Relaxed structures: Ca2CdO3

The Ca and Cd atoms of Ca2CdO3 were arranged in different patterns on the sites that they share. All patterns used one cell of 12 atoms with 6 of these sites, and the atoms and the lattice relaxed.

Ca2CdO3 (Immm), relaxed in HSE06 (VASP):
{"group": "Immm", "cell": {"a": 3.386, "b": 4.781, "c": 10.076}, "sites": [["Ca", "4i", 0, 0, 0.3351], ["Cd", "2a", 0, 0, 0], ["O", "2d", 0, 0.5, 0], ["O", "4j", 0, 0.5, 0.3322]]}

Ca2CdO3 (Immm), relaxed in PBEsol (Quantum ESPRESSO):
{"group": "Immm", "cell": {"a": 3.361, "b": 4.743, "c": 9.974}, "sites": [["Ca", "4i", 0, 0, 0.3352], ["Cd", "2a", 0, 0, 0], ["O", "2d", 0, 0.5, 0], ["O", "4j", 0, 0.5, 0.3311]]}

Ca2CdO3 (C2/c), relaxed in PBEsol (Quantum ESPRESSO):
{"group": "C2/c", "cell": {"a": 5.775, "b": 10.041, "c": 5.813, "beta": 109.38}, "sites": [["Ca", "4e", 0, 0.0836, 0.75], ["Ca", "4e", 0, 0.2526, 0.25], ["Cd", "4e", 0, 0.4183, 0.75], ["O", "4c", 0.25, 0.25, 0], ["O", "8f", 0.2461, 0.0846, 0.4994]]}

Ca2CdO3 (C2/c), relaxed in r2SCAN (VASP):
{"group": "C2/c", "cell": {"a": 5.829, "b": 10.131, "c": 5.861, "beta": 109.37}, "sites": [["Ca", "4e", 0, 0.0836, 0.75], ["Ca", "4e", 0, 0.2524, 0.25], ["Cd", "4e", 0, 0.4182, 0.75], ["O", "4c", 0.25, 0.25, 0], ["O", "8f", 0.2472, 0.0842, 0.4992]]}

Ca2CdO3 (C2/m), relaxed in PBEsol (Quantum ESPRESSO):
{"group": "C2/m", "cell": {"a": 5.814, "b": 10.069, "c": 5.763, "beta": 109.65}, "sites": [["Ca", "2b", 0, 0.5, 0], ["Ca", "2c", 0, 0, 0.5], ["Ca", "4g", 0, 0.1687, 0], ["Cd", "4h", 0, 0.3338, 0.5], ["O", "4i", 0.246, 0, 0.2458], ["O", "8j", 0.2499, 0.1654, 0.7538]]}

Ca2CdO3 (C2/m), relaxed in r2SCAN (VASP):
{"group": "C2/m", "cell": {"a": 5.863, "b": 10.155, "c": 5.82, "beta": 109.61}, "sites": [["Ca", "2b", 0, 0.5, 0], ["Ca", "2c", 0, 0, 0.5], ["Ca", "4g", 0, 0.1685, 0], ["Cd", "4h", 0, 0.3337, 0.5], ["O", "4i", 0.2471, 0, 0.2466], ["O", "8j", 0.25, 0.1658, 0.7528]]}
